Relaxed structures: MgLa2Si2

One point defect at a time was put into MgLa2Si2: Mg vacancy; La vacancy. The perfect cell has 30 atoms. Its lattice was held, and the atoms relaxed.

MgLa2Si2 (P4/mbm), relaxed in r2SCAN:
{"group": "P4/mbm", "cell": {"a": 7.539, "c": 4.495}, "sites": [["La", "4g", 0.1803, 0.6803, 0], ["Mg", "2b", 0, 0, 0.5], ["Si", "4h", 0.1126, 0.3874, 0.5]]}

A neutral Mg vacancy in MgLa2Si2 (P4/mbm), 30-atom cell, relaxed in r2SCAN:
{"group": "P4/m", "cell": {"a": 7.539, "c": 13.485}, "sites": [["La", "4k", 0.1812, 0.6779, 0.5], ["La", "8l", 0.1769, 0.6865, 0.1627], ["Mg", "1c", 0.5, 0.5, 0], ["Mg", "2g", 0, 0, 0.3385], ["Mg", "2h", 0.5, 0.5, 0.3298], ["Si", "4j", 0.1206, 0.3996, 0], ["Si", "8l", 0.113, 0.3876, 0.3316]]}

A neutral Mg vacancy in MgLa2Si2 (P4/mbm), 30-atom cell, relaxed in PBEsol:
{"group": "P4/m", "cell": {"a": 7.441, "c": 13.279}, "sites": [["La", "4k", 0.181, 0.6769, 0.5], ["La", "8l", 0.1756, 0.6865, 0.1631], ["Mg", "1c", 0.5, 0.5, 0], ["Mg", "2g", 0, 0, 0.3401], ["Mg", "2h", 0.5, 0.5, 0.3276], ["Si", "4j", 0.1214, 0.3974, 0], ["Si", "8l", 0.1145, 0.386, 0.3315]]}

A neutral La vacancy in MgLa2Si2 (P4/mbm), 30-atom cell, relaxed in r2SCAN:
{"group": "Amm2", "cell": {"a": 13.485, "b": 10.662, "c": 10.662}, "sites": [["La", "2a", 0, 0, 0.3298], ["La", "4c", 0.3311, 0, 0.6801], ["La", "4c", 0.3332, 0, 0.3201], ["La", "4d", 0, 0.1783, 0.9971], ["La", "8f", 0.3316, 0.1804, 0.0006], ["Mg", "4e", 0.5, 0.2486, 0.75], ["Mg", "8f", 0.1648, 0.2435, 0.7481], ["Si", "2b", 0.5, 0, 0.1124], ["Si", "2b", 0.5, 0, 0.8872], ["Si", "4c", 0.1654, 0, 0.1148], ["Si", "4c", 0.1675, 0, 0.8895], ["Si", "4e", 0.5, 0.1128, 0.5009], ["Si", "8f", 0.1675, 0.1128, 0.4978]]}

A neutral La vacancy in MgLa2Si2 (P4/mbm), 30-atom cell, relaxed in PBEsol:
{"group": "Amm2", "cell": {"a": 13.279, "b": 10.523, "c": 10.523}, "sites": [["La", "2a", 0, 0, 0.3295], ["La", "4c", 0.3312, 0, 0.6798], ["La", "4c", 0.333, 0, 0.3205], ["La", "4d", 0, 0.1776, 0.9967], ["La", "8f", 0.3318, 0.1798, 0.0005], ["Mg", "4e", 0.5, 0.249, 0.75], ["Mg", "8f", 0.1651, 0.2445, 0.748], ["Si", "2b", 0.5, 0, 0.114], ["Si", "2b", 0.5, 0, 0.8858], ["Si", "4c", 0.1652, 0, 0.1162], ["Si", "4c", 0.1667, 0, 0.8878], ["Si", "4e", 0.5, 0.1142, 0.5008], ["Si", "8f", 0.1668, 0.1142, 0.4983]]}
